Relaxed structures: Sc4As3Se

In Sc4As3Se, one Se atom in 4 was replaced by S, Te or I. All runs used one cell of 32 atoms, in which the atoms and the lattice relaxed.

Sc4As3Se (Cmmm), relaxed in PBEsol:
{"group": "Cmmm", "cell": {"a": 7.649, "b": 10.815, "c": 3.822}, "sites": [["As", "2c", 0, 0.5, 0.5], ["As", "4e", 0.25, 0.25, 0], ["Sc", "4g", 0.2434, 0.5, 0], ["Sc", "4j", 0, 0.2528, 0.5], ["Se", "2d", 0, 0, 0.5]]}

Sc4As3Se (Cmmm), relaxed in r2SCAN+D3(BJ)-ATM:
{"group": "Cmmm", "cell": {"a": 7.705, "b": 10.891, "c": 3.85}, "sites": [["As", "2c", 0, 0.5, 0.5], ["As", "4e", 0.25, 0.25, 0], ["Sc", "4g", 0.2425, 0.5, 0], ["Sc", "4j", 0, 0.2532, 0.5], ["Se", "2d", 0, 0, 0.5]]}

Sc4As3Se (Cmmm), relaxed in HSE06:
{"group": "Cmmm", "cell": {"a": 7.722, "b": 10.917, "c": 3.859}, "sites": [["As", "2c", 0, 0.5, 0.5], ["As", "4e", 0.25, 0.25, 0], ["Sc", "4g", 0.2422, 0.5, 0], ["Sc", "4j", 0, 0.2534, 0.5], ["Se", "2d", 0, 0, 0.5]]}

Sc4As3Se (Cmmm), relaxed in HISS:
{"group": "Cmmm", "cell": {"a": 7.714, "b": 10.906, "c": 3.855}, "sites": [["As", "2c", 0, 0.5, 0.5], ["As", "4e", 0.25, 0.25, 0], ["Sc", "4g", 0.2418, 0.5, 0], ["Sc", "4j", 0, 0.2536, 0.5], ["Se", "2d", 0, 0, 0.5]]}

S substituting for Se in Sc4As3Se (Cmmm), 1 in 4, relaxed in r2SCAN:
{"group": "Immm", "cell": {"a": 7.718, "b": 10.914, "c": 15.431}, "sites": [["As", "2b", 0, 0.5, 0.5], ["As", "2d", 0, 0.5, 0], ["As", "4j", 0, 0.5, 0.248], ["As", "16o", 0.2496, 0.2498, 0.3751], ["S", "2c", 0, 0, 0.5], ["Sc", "4g", 0, 0.2533, 0], ["Sc", "4h", 0, 0.249, 0.5], ["Sc", "8l", 0, 0.2537, 0.2498], ["Sc", "8m", 0.2408, 0.5, 0.3745], ["Sc", "8m", 0.2475, 0.5, 0.1223], ["Se", "2a", 0, 0, 0], ["Se", "4i", 0, 0, 0.2501]]}

S substituting for Se in Sc4As3Se (Cmmm), 1 in 4, relaxed in PBEsol:
{"group": "Immm", "cell": {"a": 7.627, "b": 10.787, "c": 15.252}, "sites": [["As", "2b", 0, 0.5, 0.5], ["As", "2d", 0, 0.5, 0], ["As", "4j", 0, 0.5, 0.2476], ["As", "16o", 0.2497, 0.2499, 0.3751], ["S", "2c", 0, 0, 0.5], ["Sc", "4g", 0, 0.2528, 0], ["Sc", "4h", 0, 0.2482, 0.5], ["Sc", "8l", 0, 0.2531, 0.2498], ["Sc", "8m", 0.2417, 0.5, 0.3744], ["Sc", "8m", 0.2493, 0.5, 0.122], ["Se", "2a", 0, 0, 0], ["Se", "4i", 0, 0, 0.2501]]}

S substituting for Se in Sc4As3Se (Cmmm), 1 in 4, relaxed in r2SCAN+D3(BJ)-ATM:
{"group": "Immm", "cell": {"a": 7.683, "b": 10.864, "c": 15.362}, "sites": [["As", "2b", 0, 0.5, 0.5], ["As", "2d", 0, 0.5, 0], ["As", "4j", 0, 0.5, 0.2479], ["As", "16o", 0.2496, 0.2498, 0.3751], ["S", "2c", 0, 0, 0.5], ["Sc", "4g", 0, 0.2532, 0], ["Sc", "4h", 0, 0.2489, 0.5], ["Sc", "8l", 0, 0.2536, 0.2498], ["Sc", "8m", 0.241, 0.5, 0.3745], ["Sc", "8m", 0.2478, 0.5, 0.1223], ["Se", "2a", 0, 0, 0], ["Se", "4i", 0, 0, 0.2501]]}

S substituting for Se in Sc4As3Se (Cmmm), 1 in 4, relaxed in HSE06:
{"group": "Immm", "cell": {"a": 7.699, "b": 10.889, "c": 15.399}, "sites": [["As", "2b", 0, 0.5, 0.5], ["As", "2d", 0, 0.5, 0], ["As", "4j", 0, 0.5, 0.2479], ["As", "16o", 0.2496, 0.2498, 0.3751], ["S", "2c", 0, 0, 0.5], ["Sc", "4g", 0, 0.2533, 0], ["Sc", "4h", 0, 0.249, 0.5], ["Sc", "8l", 0, 0.2538, 0.2498], ["Sc", "8m", 0.2406, 0.5, 0.3745], ["Sc", "8m", 0.2477, 0.5, 0.1223], ["Se", "2a", 0, 0, 0], ["Se", "4i", 0, 0, 0.2501]]}

Te substituting for Se in Sc4As3Se (Cmmm), 1 in 4, relaxed in r2SCAN:
{"group": "Immm", "cell": {"a": 7.78, "b": 10.996, "c": 15.536}, "sites": [["As", "2b", 0, 0.5, 0.5], ["As", "2d", 0, 0.5, 0], ["As", "4j", 0, 0.5, 0.2536], ["As", "16o", 0.2492, 0.2497, 0.1252], ["Sc", "4g", 0, 0.2536, 0], ["Sc", "4h", 0, 0.2602, 0.5], ["Sc", "8l", 0, 0.2527, 0.2502], ["Sc", "8m", 0.2341, 0.5, 0.1293], ["Sc", "8m", 0.2447, 0.5, 0.3758], ["Se", "2a", 0, 0, 0], ["Se", "4i", 0, 0, 0.2496], ["Te", "2c", 0, 0, 0.5]]}

Te substituting for Se in Sc4As3Se (Cmmm), 1 in 4, relaxed in PBEsol:
{"group": "Immm", "cell": {"a": 7.688, "b": 10.868, "c": 15.356}, "sites": [["As", "2b", 0, 0.5, 0.5], ["As", "2d", 0, 0.5, 0], ["As", "4j", 0, 0.5, 0.2541], ["As", "16o", 0.2494, 0.2498, 0.1251], ["Sc", "4g", 0, 0.253, 0], ["Sc", "4h", 0, 0.2599, 0.5], ["Sc", "8l", 0, 0.2522, 0.2502], ["Sc", "8m", 0.2347, 0.5, 0.1297], ["Sc", "8m", 0.2462, 0.5, 0.376], ["Se", "2a", 0, 0, 0], ["Se", "4i", 0, 0, 0.2497], ["Te", "2c", 0, 0, 0.5]]}

Te substituting for Se in Sc4As3Se (Cmmm), 1 in 4, relaxed in r2SCAN+D3(BJ)-ATM:
{"group": "Immm", "cell": {"a": 7.745, "b": 10.946, "c": 15.466}, "sites": [["As", "2b", 0, 0.5, 0.5], ["As", "2d", 0, 0.5, 0], ["As", "4j", 0, 0.5, 0.2537], ["As", "16o", 0.2493, 0.2497, 0.1252], ["Sc", "4g", 0, 0.2535, 0], ["Sc", "4h", 0, 0.2601, 0.5], ["Sc", "8l", 0, 0.2526, 0.2502], ["Sc", "8m", 0.2343, 0.5, 0.1294], ["Sc", "8m", 0.245, 0.5, 0.3758], ["Se", "2a", 0, 0, 0], ["Se", "4i", 0, 0, 0.2496], ["Te", "2c", 0, 0, 0.5]]}

Te substituting for Se in Sc4As3Se (Cmmm), 1 in 4, relaxed in HSE06:
{"group": "Immm", "cell": {"a": 7.761, "b": 10.971, "c": 15.501}, "sites": [["As", "2b", 0, 0.5, 0.5], ["As", "2d", 0, 0.5, 0], ["As", "4j", 0, 0.5, 0.2537], ["As", "16o", 0.2493, 0.2497, 0.1252], ["Sc", "4g", 0, 0.2536, 0], ["Sc", "4h", 0, 0.2602, 0.5], ["Sc", "8l", 0, 0.2527, 0.2502], ["Sc", "8m", 0.234, 0.5, 0.1293], ["Sc", "8m", 0.2449, 0.5, 0.3758], ["Se", "2a", 0, 0, 0], ["Se", "4i", 0, 0, 0.2497], ["Te", "2c", 0, 0, 0.5]]}

I substituting for Se in Sc4As3Se (Cmmm), 1 in 4, relaxed in r2SCAN:
{"group": "Immm", "cell": {"a": 7.792, "b": 11.006, "c": 15.538}, "sites": [["As", "2b", 0, 0.5, 0.5], ["As", "2d", 0, 0.5, 0], ["As", "4j", 0, 0.5, 0.2564], ["As", "16o", 0.2499, 0.2508, 0.1248], ["I", "2c", 0, 0, 0.5], ["Sc", "4g", 0, 0.2541, 0], ["Sc", "4h", 0, 0.2658, 0.5], ["Sc", "8l", 0, 0.252, 0.2506], ["Sc", "8m", 0.2268, 0.5, 0.133], ["Sc", "8m", 0.2464, 0.5, 0.3763], ["Se", "2a", 0, 0, 0], ["Se", "4i", 0, 0, 0.2504]]}

I substituting for Se in Sc4As3Se (Cmmm), 1 in 4, relaxed in PBEsol:
{"group": "Immm", "cell": {"a": 7.698, "b": 10.878, "c": 15.356}, "sites": [["As", "2b", 0, 0.5, 0.5], ["As", "2d", 0, 0.5, 0], ["As", "4j", 0, 0.5, 0.2569], ["As", "16o", 0.25, 0.2492, 0.3752], ["I", "2c", 0, 0, 0.5], ["Sc", "4g", 0, 0.2534, 0], ["Sc", "4h", 0, 0.2648, 0.5], ["Sc", "8l", 0, 0.2517, 0.2506], ["Sc", "8m", 0.2281, 0.5, 0.1331], ["Sc", "8m", 0.2479, 0.5, 0.3765], ["Se", "2a", 0, 0, 0], ["Se", "4i", 0, 0, 0.2504]]}

I substituting for Se in Sc4As3Se (Cmmm), 1 in 4, relaxed in r2SCAN+D3(BJ)-ATM:
{"group": "Immm", "cell": {"a": 7.755, "b": 10.955, "c": 15.468}, "sites": [["As", "2b", 0, 0.5, 0.5], ["As", "2d", 0, 0.5, 0], ["As", "4j", 0, 0.5, 0.2565], ["As", "16o", 0.2499, 0.2508, 0.1248], ["I", "2c", 0, 0, 0.5], ["Sc", "4g", 0, 0.2539, 0], ["Sc", "4h", 0, 0.2655, 0.5], ["Sc", "8l", 0, 0.252, 0.2506], ["Sc", "8m", 0.2273, 0.5, 0.1329], ["Sc", "8m", 0.2466, 0.5, 0.3763], ["Se", "2a", 0, 0, 0], ["Se", "4i", 0, 0, 0.2504]]}

I substituting for Se in Sc4As3Se (Cmmm), 1 in 4, relaxed in HSE06:
{"group": "Immm", "cell": {"a": 7.772, "b": 10.979, "c": 15.499}, "sites": [["As", "2b", 0, 0.5, 0.5], ["As", "2d", 0, 0.5, 0], ["As", "4j", 0, 0.5, 0.2567], ["As", "16o", 0.25, 0.2509, 0.1248], ["I", "2c", 0, 0, 0.5], ["Sc", "4g", 0, 0.2541, 0], ["Sc", "4h", 0, 0.2657, 0.5], ["Sc", "8l", 0, 0.2521, 0.2505], ["Sc", "8m", 0.2268, 0.5, 0.1331], ["Sc", "8m", 0.2466, 0.5, 0.3764], ["Se", "2a", 0, 0, 0], ["Se", "4i", 0, 0, 0.2505]]}

I substituting for Se in Sc4As3Se (Cmmm), 1 in 4, relaxed in HISS:
{"group": "Immm", "cell": {"a": 7.764, "b": 10.967, "c": 15.485}, "sites": [["As", "2b", 0, 0.5, 0.5], ["As", "2d", 0, 0.5, 0], ["As", "4j", 0, 0.5, 0.2566], ["As", "16o", 0.2499, 0.2509, 0.1248], ["I", "2c", 0, 0, 0.5], ["Sc", "4g", 0, 0.2544, 0], ["Sc", "4h", 0, 0.2659, 0.5], ["Sc", "8l", 0, 0.2523, 0.2505], ["Sc", "8m", 0.2265, 0.5, 0.1329], ["Sc", "8m", 0.246, 0.5, 0.3763], ["Se", "2a", 0, 0, 0], ["Se", "4i", 0, 0, 0.2505]]}
